Cu2AgVTe4 (P-42m)

Cu2AgVTe4 was built from Cu3VTe4 (P-43m) by replacing 33.3% of the Cu by Ag in an ordered pattern.

How was it computed?
The geometry is from r2SCAN (VASP, 500 eV cutoff) under symmetry constraints. Single-point runs followed with the hybrid HSE06 (VASP).

Computing times, on virtual CPUs of a shared Intel Xeon server
Method | k-points | One run
r2SCAN (VASP) | 5×5×5 | not given
SCAN (VASP) | 5×5×5 | not given
TM (VASP) | 5×5×5 | not given
M06 (VASP) | 3×3×3 | not given
HSE06 (VASP) | 3×3×3 | not given
PBEsol+DMFT (w2dynamics) | 6×6×6 | 7.1 min on 8 CPUs
One run is the wall time to compute the 8-atom cell from scratch, at fixed geometry with those k-points, plus any analysis of its bands, orbitals and charges, which differs between methods. DMFT's k-points and times are for primitive cells, which can have fewer atoms, and one run covers its bands and all the iterations of its loop.

Spin-orbit coupling is left out of the properties listed below, though the crystal holds Te. The thermal expansion is from quasi-harmonic theory to first order, for the perfect crystal. Against 74 measured crystals, r2SCAN's mean coefficient was typically 10% off, and one time in ten 30% or more. PBEsol's was no worse, at 9% and 21%. The phonons were computed in supercells, with k-meshes of their own. The learned potential's expansion is only a rough guide: typically 10% off PBEsol's, and at times a third or more.

What does the calculation predict?
Band gap (eV): r2SCAN gives 0.66, HSE06 gives 1.17
Formation energy (eV/atom): r2SCAN gives −0.284
Volume per atom (Å³): r2SCAN gives 27.87
Mean linear thermal expansion coefficient at 300 K (10⁻⁶/K): r2SCAN gives 12.9

In r2SCAN the gap is indirect; the valence edge is mainly Te p and Cu d; the conduction edge is mainly V d. M06 typically makes a semiconductor's gap 0.5 eV too wide. The hybrid M06 in the program VASP disagrees on the band gap, giving 1.90 eV. Local-orbital AM05 in the program SIESTA disagrees on the formation energy, giving −0.059 eV/atom. Dynamical mean-field theory (PBEsol+DMFT in w2dynamics; U = 4.9 eV and J = 0.64 eV on V d; a static U of 2 eV on Te p) describes the paramagnet at 600 K. Such results depend on U and J, and a gap is typically 0.6 eV off. The paramagnet is an insulator, whose states are 8% V d just below the gap and 64% just above. It has a gap of about 0.3 eV and no large unscreened d moment.

What is known of its stability?
At 0 K, r2SCAN finds no imaginary vibration at the zone centre.

Where are the atoms?
data_Cu2AgVTe4
_symmetry_space_group_name_H-M 'P-42m'
_symmetry_Int_Tables_number 111
_cell_length_a 5.938
_cell_length_b 5.938
_cell_length_c 6.324
_cell_angle_alpha 90
_cell_angle_beta 90
_cell_angle_gamma 90
loop_
_atom_site_label
_atom_site_fract_x
_atom_site_fract_y
_atom_site_fract_z
V1 0.5 0.5 0.5
Ag1 0.5 0.5 0
Cu1 0 0.5 0.5
Te1 0.2456 0.2456 0.7287